Trigonal La2FeAl3 from first principles

This crystal was built from Lu2FeAl3 (R-3m) by replacing Lu by La.

Method
The geometry is from PBE (VASP, 500 eV cutoff) under symmetry constraints. Single-point runs followed with LDA (GPAW) and all-electron LDA (VWN) (FLEUR). Values from the machine-learned potential PET-OMat-S follow a separate relaxation.

Computing times, on virtual CPUs of a shared server
Method | k-points | One run
PBE (VASP) | 8×8×8 | not given
LDA (GPAW) | 8×8×8 | 18 min on 4 CPUs
LDA (VWN) (FLEUR) | 8×8×8 | not given
PET-OMat-S | n/a | under 1 s on 1 CPU
One run is the wall time to compute the 6-atom cell from scratch, at fixed geometry with those k-points, plus any analysis of its bands, orbitals and charges, which differs between methods.

The density of states is a broadened average over interpolated bands, and can be 20% or more from the value at the Fermi level itself. The spins were started parallel, and another order may lie lower.

Structure
The crystal is trigonal, R-3m (No. 166, hexagonal axes), with a = 5.696 Å, c = 13.655 Å. Its sites are Al 9d (0, 1/2, 1/2); Fe 3a (0, 0, 0); La 6c (0, 0, 0.3739).

Properties
Property | Method and value
Formation energy (eV/atom) | PBE gives −0.329, PET-OMat-S gives −0.313
Spin moment per atom (μB) | PBE gives 0.36, LDA gives 0.34, LDA (VWN) gives 0.35
Volume per atom (Å³) | PBE gives 21.31, PET-OMat-S gives 21.22
Bulk modulus (GPa) | PET-OMat-S gives 71
Density of states at E_F (states/eV per atom) | PBE gives 0.87, LDA gives 0.96, LDA (VWN) gives 0.96

It has no band gap in PBE, and the states at the Fermi level are mainly Fe d.

Stability
At 0 K, PET-OMat-S finds no imaginary vibration in a supercell of 48 atoms.